Computed properties of Pd2Te2IBr3 (Pm)

This crystal was built from PdTeI2 (P-1) by replacing 75% of the I by Br in an ordered pattern.

How was it computed?
We optimised the atoms and lattice with plane-wave r2SCAN+D3(BJ) in our DFT code, keeping the symmetry. We then ran the hybrid HSE06+D3(BJ) (VASP) and GAM (VASP) on the result. For comparison we relaxed it with rVV10 (our DFT code).

Computing times, on virtual CPUs of a shared AMD EPYC server
Method | k-points | One run
r2SCAN+D3(BJ) (our DFT code) | 10×6×5 | 3.3 min on 1 CPU
rVV10 (our DFT code) | 10×6×5 | 2.2 min on 1 CPU
GAM (VASP) | 10×6×5 | not given
HSE06+D3(BJ) (VASP) | 6×4×3 | not given
One run is the wall time to compute the 8-atom cell from scratch, at fixed geometry with those k-points, plus any analysis of its bands, orbitals and charges, which differs between methods.

Spin-orbit coupling is left out of the properties listed below, though the crystal holds I and Te. The formation energy's elemental references include the Br2 molecule and the I2 molecule. GAM is a nonseparable gradient functional of the Minnesota family, made for molecules, including those with transition metals. GAM typically makes a semiconductor's gap 0.7 eV too narrow.

What does the calculation predict?
Property | r2SCAN+D3(BJ) | HSE06+D3(BJ) | rVV10 | GAM
Band gap (eV) | 0.22 | 0.43 | 0.02 | 0.12
Formation energy (eV/atom) | −0.525 | n/a | −0.538 | n/a
Volume per atom (Å³) | 27.57 | n/a | 28.37 | n/a

What is known of its stability?
At 0 K, r2SCAN+D3(BJ) finds it unstable, with imaginary vibration at the zone centre (down to 46i cm⁻¹).

Where are the atoms?
The crystal is monoclinic (Pm). Its primitive cell in POSCAR format:
Pd2Te2IBr3
1.0
3.8989 -0.2364 -0.2298
0.4169 6.8191 0.0592
0.6793 3.1685 8.2652
Pd Te Br I
2 2 3 1
Direct
0.25 0.2613 0.4842
0.75 0.7366 0.5234
0.25 0.9879 0.346
0.75 0.0101 0.6615
0.25 0.4625 0.6832
0.75 0.5363 0.3203
0.25 0.7879 0.9122
0.75 0.2174 0.0691